Relaxed structures: Mg3Sn

Films of Mg3Sn with (0001) faces were cut to different thicknesses. Each has the bulk's composition, and bare surfaces. The in-plane lattice was held at the bulk's, and all atoms relaxed.

Mg3Sn (P63/mmc), relaxed in LDA (VASP):
{"group": "P6_3/mmc", "cell": {"a": 6.196, "c": 5.13}, "sites": [["Mg", "6h", 0.1661, 0.3322, 0.25], ["Sn", "2d", "1/3", "2/3", 0.75]]}

The (0001) surface of Mg3Sn (P63/mmc), 5.1 Å film, relaxed in LDA (VASP):
8
Lattice="6.1961 0 0 -3.0981 5.366 0 0 0 15.5645" pbc="T T F"
Mg 0 1.776 6.46
Mg -1.56 4.478 6.46
Mg 1.56 4.478 6.46
Sn 3.098 1.789 6.581
Sn 0 3.577 8.983
Mg 1.538 0.888 9.105
Mg 4.658 0.888 9.105
Mg 3.098 3.59 9.105

The (0001) surface of Mg3Sn (P63/mmc), 7.7 Å film, relaxed in LDA (VASP):
12
Lattice="6.1961 0 0 -3.0981 5.366 0 0 0 18.1289" pbc="T T F"
Mg 0 1.794 6.477
Sn 3.098 1.789 6.523
Mg -1.544 4.469 6.477
Mg 1.544 4.469 6.477
Mg 1.549 0.894 9.064
Mg 4.647 0.894 9.064
Sn 0 3.577 9.064
Mg 3.098 3.578 9.064
Sn 3.098 1.789 11.606
Mg 0 1.794 11.652
Mg -1.544 4.469 11.652
Mg 1.544 4.469 11.652

The (0001) surface of Mg3Sn (P63/mmc), 10.3 Å film, relaxed in LDA (VASP):
16
Lattice="6.1961 0 0 -3.0981 5.366 0 0 0 20.6934" pbc="T T F"
Mg 0 1.81 6.48
Mg -1.531 4.461 6.48
Mg 1.531 4.461 6.48
Sn 3.098 1.789 6.609
Mg 1.54 0.889 9.066
Mg 4.656 0.889 9.066
Sn 0 3.577 9.108
Mg 3.098 3.588 9.066
Mg 0 1.778 11.628
Sn 3.098 1.789 11.585
Mg -1.558 4.477 11.628
Mg 1.558 4.477 11.628
Sn 0 3.577 14.085
Mg 1.567 0.905 14.213
Mg 4.629 0.905 14.213
Mg 3.098 3.556 14.213

The (0001) surface of Mg3Sn (P63/mmc), 12.8 Å film, relaxed in LDA (VASP):
20
Lattice="6.1961 0 0 -3.0981 5.366 0 0 0 23.2578" pbc="T T F"
Mg 0 1.808 6.516
Mg -1.532 4.462 6.516
Mg 1.532 4.462 6.516
Sn 3.098 1.789 6.631
Mg 1.537 0.887 9.103
Mg 4.659 0.887 9.103
Mg 3.098 3.592 9.103
Sn 0 3.577 9.178
Mg 0 1.771 11.629
Sn 3.098 1.789 11.629
Mg -1.565 4.481 11.629
Mg 1.565 4.481 11.629
Sn 0 3.577 14.08
Mg 1.537 0.887 14.154
Mg 4.659 0.887 14.154
Mg 3.098 3.592 14.154
Sn 3.098 1.789 16.627
Mg 0 1.808 16.742
Mg -1.532 4.462 16.742
Mg 1.532 4.462 16.742
